Magnetic moments of Co4InAlO7 (P63/mmc)

The starting structure is that of Zn4InGaO7 (P63/mmc), with Zn replaced by Co, and Ga replaced by Al.

VASP relaxed the atoms and the lattice in PBE+U, with PBE PAW potentials (O, Al, Co, In_d), a 520 eV cutoff, Gaussian smearing of 0.05 eV, U = 3.32 eV on Co d and 8×8×1 k-points along the computed cell's own vectors. r2SCAN was run once at that geometry, with no U, from the same starting spins. The spins are collinear and spin–orbit coupling is left out, so no moment has an orbital part. An atom's moment is the part within a sphere round it, so the atoms' moments needn't add up to the cell's. In a test, such moments on V to Ni lay typically 0.2 to 0.4 μB from measured ordered moments. In a test, a search of spin orders like the one below ended with antiparallel spins for three in four known antiferromagnets, and with parallel ones for seven in eight ferromagnets.

Computing times, on virtual CPUs of a shared Intel Xeon server
Method | k-points | Work | Runs | Total CPU time
PBE+U (VASP) | 8×8×1 | 1 cell of 26 atoms, relaxed | 6 | 3.9 h
r2SCAN (VASP) | 8×8×1 | 1 cell of 26 atoms, fixed geometry | 1 | 70 min
A total includes any relaxation, mostly from another method's geometry, and further runs for band edges, spin states, other properties or references, whose cells and meshes can differ.

The PBE+U formation energy is against the pure elements, each relaxed by the same method but with no U on Co. It includes the fitted corrections of Wang et al. (2021) that the Materials Project uses: −0.687 eV for each O and −1.638 eV for each Co. In a test on known compounds, such values lay typically 0.05 eV per atom from measured enthalpies, and over 0.18 in one case of ten. It doesn't show whether the crystal is stable against other compounds.

The crystal is hexagonal (P63/mmc). Its 26-atom cell in fractional coordinates:
a, b, c = 3.307, 3.307, 32.739 Å; α, β, γ = 90°, 90°, 120°
O 0.3333 0.6667 0.966
O 0.6667 0.3333 0.034
O 0.6667 0.3333 0.466
O 0.3333 0.6667 0.534
O 0 0 0.8862
O 0 0 0.1138
O 0 0 0.3862
O 0 0 0.6138
O 0.3333 0.6667 0.807
O 0.6667 0.3333 0.193
O 0.6667 0.3333 0.307
O 0.3333 0.6667 0.693
O 0 0 0.75
O 0 0 0.25
Al 0.3333 0.6667 0.75
Al 0.6667 0.3333 0.25
Co 0.3333 0.6667 0.9055
Co 0.6667 0.3333 0.0945
Co 0.6667 0.3333 0.4055
Co 0.3333 0.6667 0.5945
Co 0 0 0.8258
Co 0 0 0.1742
Co 0 0 0.3258
Co 0 0 0.6742
In 0 0 0
In 0 0 0.5

Spin moments in μB, in the same order of atoms:
PBE+U: 0.03 −0.03 0.03 −0.03 0.08 −0.08 0.08 −0.08 −0.12 0.12 −0.12 0.12 0.00 0.00 0.00 0.00 2.68 −2.68 2.68 −2.68 −2.68 2.68 −2.68 2.68 0.00 0.00
r2SCAN: 0.04 −0.04 0.04 −0.04 0.12 −0.12 0.12 −0.12 −0.16 0.16 −0.16 0.16 0.00 0.00 0.00 0.00 2.62 −2.62 2.62 −2.62 −2.61 2.61 −2.61 2.61 0.00 0.00

Net spin moment of the 26-atom cell: PBE+U gives 0.00 μB, r2SCAN gives 0.00 μB
Formation energy: PBE+U gives −1.832 eV/atom
Volume: PBE+U gives 11.92 Å³ per atom

In PBE+U the state given has antiparallel spins that cancel, and a gap at the computed k-points. Its spins started with sizes of 4 μB on Co. The crystal was first relaxed from a start with parallel spins, and two other patterns of signs were then tried at that geometry. The lower lay 22 meV per atom of Co below the first state, so it was relaxed in its turn and is the one given. The first had parallel spins, with a net moment of 24.00 μB for this cell. An order that wasn't tried may lie lower. The relaxation kept the symmetry of the atoms and their starting spins. Any distortions of under 0.02 Å were then averaged out.